Crystal record: LuScAl4S8 (C2/m)

This crystal was modelled from ScIn2S4 (Imma) by replacing 50% of the Sc by Lu in an ordered pattern, then replacing In by Al.

How was it computed?
Our DFT code relaxed the cell in PBEsol, with our DFT code's soft PAW datasets, plane waves to 420 eV, Gaussian smearing of 0.1 eV. A copy was also relaxed with the hybrid HSE06 (our DFT code), the machine-learned potential PET-MAD-S 1.6 and r2SCAN (our DFT code).

Computing times, on virtual CPUs of a shared AMD EPYC server
Method | k-points | One run
PBEsol (our DFT code) | 5×5×5 | 36 s on 1 CPU
r2SCAN (our DFT code) | 5×5×5 | 51 s on 1 CPU
TM (VASP) | 5×5×5 | not given
HISS (our DFT code) | 5×5×5 | 49 s on 6 CPUs
HSE06 (our DFT code) | 5×5×5 | 49 s on 6 CPUs
PET-MAD-S 1.6 | n/a | under 1 s on 1 CPU
One run is the wall time to compute the 14-atom cell from scratch, at fixed geometry with those k-points, plus any analysis of its bands, orbitals and charges, which differs between methods.

The formation energy's elemental references include the S8 molecule. HSE06 tends to make a metal's bands too wide and its moments too large, so a GGA is often nearer to measurement. The density of states is a broadened average over interpolated bands, and can be 20% or more from the value at the Fermi level itself.

Where are the atoms?
data_LuScAl4S8
_symmetry_space_group_name_H-M 'C2/m'
_symmetry_Int_Tables_number 12
_cell_length_a 12.578
_cell_length_b 7.307
_cell_length_c 7.146
_cell_angle_alpha 90
_cell_angle_beta 124.57
_cell_angle_gamma 90
loop_
_atom_site_label
_atom_site_fract_x
_atom_site_fract_y
_atom_site_fract_z
S1 0.4879 0.2474 0.2325
S2 0.7479 0 0.2311
S3 0.2473 0 0.2304
Lu1 0 0 0.5
Sc1 0 0 0
Al1 0.25 0.25 0
Al2 0.6234 0 0.3747

What does the calculation predict?
Property | PBEsol | HSE06 | PET-MAD-S 1.6 | r2SCAN
Formation energy (eV/atom) | −1.286 | −1.358 | −1.437 | −1.438
Volume per atom (Å³) | 19.31 | 19.59 | 19.80 | 19.61
Bulk modulus (GPa) | 81 | n/a | 76 | 82
Density of states within 0.4 eV of E_F (states/eV per atom) | 0.33 | 0.26 | n/a | 0.32
Shear modulus (GPa) | 27 | n/a | 31 | 32
Debye temperature from elasticity (K) | 345 | n/a | 368 | 370
Highest phonon at Γ (cm⁻¹) | 391 | 395 | 377 | 393

It has no band gap in PBEsol. It has none in HISS or HSE06 either.

What is known of its stability?
At 0 K, PBEsol finds no imaginary vibration at the zone centre.